Rb2Li2AsCl (P4mm)

This crystal was derived from K2Li2AsCl (P4mm; itself made from KLiTe by substitution) by replacing K by Rb.

GPAW relaxed the cell in PBEsol, with GPAW's PBE PAW data sets, plane waves to 500 eV, Gaussian smearing of 0.02 eV. That geometry also served for G0W0@PBEsol (VASP) and r2SCAN (VASP). A copy was also relaxed with the machine-learned potential PET-OMAD-S.

Computing times, on virtual CPUs of a shared server
Method | k-points | One run
PBEsol (GPAW) | 6×6×4 | 36 s on 2 CPUs
r2SCAN (VASP) | 6×6×4 | not given
HSE06@PBE (GPAW) | 3×3×2 | 32 s on 2 CPUs
G0W0@PBEsol (VASP) | 3×3×2 | not given
PET-OMAD-S | n/a | under 1 s on 1 CPU
One run is the wall time to compute the 6-atom cell from scratch, at fixed geometry with those k-points, plus any analysis of its bands, orbitals and charges, which differs between methods.

The G0W0@PBEsol gap is rough, as its k-mesh is coarse.

The crystal is tetragonal (P4mm). Its primitive cell in fractional coordinates:
a, b, c = 4.694, 4.694, 7.448 Å; α, β, γ = 90°, 90°, 90°
Li 0.5 0 0.9712
Li 0 0.5 0.9712
Cl 0.5 0.5 0.2231
Rb 0.5 0.5 0.6602
Rb 0 0 0.3347
As 0 0 0.8395

Property | Method and value
Band gap (eV) | PBEsol gives 1.02, G0W0@PBEsol gives 2.11, r2SCAN gives 1.52
Formation energy (eV/atom) | PBEsol gives −0.943, PET-OMAD-S gives −0.941
Volume per atom (Å³) | PBEsol gives 27.35, PET-OMAD-S gives 26.84
Harmonic-mean electron mass (m_e) | PBEsol gives 0.225, r2SCAN gives 0.274
Highest TO phonon at Γ (cm⁻¹) | PBEsol gives 401, PET-OMAD-S gives 394

In PBEsol the gap is indirect; the valence edge is mainly As p; the conduction edge is mainly Rb s and As s. PBE in the program VASP has no result, as it relaxes the crystal to another structure.

At 0 K, PBEsol finds it unstable against strain, though local-orbital LDA in the program SIESTA finds no imaginary vibration at the zone centre.